Crystal record: Zr3Pd2Zn (P4mm)

The starting structure is a calculated one from the Open Quantum Materials Database.

Method
Our DFT code relaxed the cell in r2SCAN, with our DFT code's soft PAW datasets, plane waves to 500 eV, Gaussian smearing of 0.1 eV. A copy was also relaxed with PBEsol (our DFT code).

Computing times, on virtual CPUs of a shared Intel Xeon server
Method | k-points | One run
r2SCAN (our DFT code) | 11×11×4 | 1.7 min on 1 CPU
PBEsol (our DFT code) | 11×11×4 | 71 s on 1 CPU
r2SCAN+D3(BJ) (our DFT code) | 11×11×4 | 73 s on 1 CPU
MGGAC (VASP) | 11×11×4 | not given
HSE06 (our DFT code) | 9×9×3 | 95 s on 4 CPUs
One run is the wall time to compute the 6-atom cell from scratch, at fixed geometry with those k-points, plus any analysis of its bands, orbitals and charges, which differs between methods.

The plasma energy is the unscreened one, from the bands' slopes on the Fermi surface, which was sampled on a fine grid of its own, and not on the k-mesh. It is not the plasmon's energy, which is shifted by transitions between bands. Among metals that have been measured, Drude fits to optical data mostly come within 10% of such values for simple and noble metals. They are up to about 40% lower for transition metals and their compounds, and lower still for strongly correlated ones. The mean over directions is a root mean square, and can be far from the value in any one direction: here the values in the basal plane and along c differ by a factor of up to 1.7. The product ρλ of resistivity and mean free path follows from the Fermi surface alone, which was sampled on a fine grid of its own, and not on the k-mesh. It assumes one mean free path λ for all electrons, and gives neither ρ nor λ by itself. The smaller it is, the less resistivity a thin film's or wire's surfaces add. As a guide to real films it is rough: among metals that have been measured, fits to resistivity against thickness match it for some, and are larger for most, at times tenfold. The mean over directions is a harmonic one, and can be far from the value in any one direction: here the values in the basal plane and along c differ by a factor of up to 3.4.

Properties
Method | Formation energy (eV/atom) | Volume per atom (Å³) | Drude plasma energy (mean over directions), in eV | Resistivity times mean free path, ρλ (mean over directions), in 10⁻¹⁶ Ω m²
r2SCAN | −0.512 | 18.48 | 3.08 | 17.4
PBEsol | −0.506 | 17.96 | 3.34 | 14.4

It has no band gap in r2SCAN. It has none in HSE06 either.

Stability
At 0 K, PBEsol finds an imaginary vibration in a supercell of 300 atoms, which may only come from too few k-points.

Structure
The crystal is tetragonal, P4mm (No. 99), with a = 3.290 Å, c = 10.249 Å. Its sites are Zn 1b (1/2, 1/2, 0.8344); Zr 1a (0, 0, 0.9986), 1a (0, 0, 0.3410), 1b (1/2, 1/2, 0.5433); Pd 1a (0, 0, 0.7047), 1b (1/2, 1/2, 0.1771).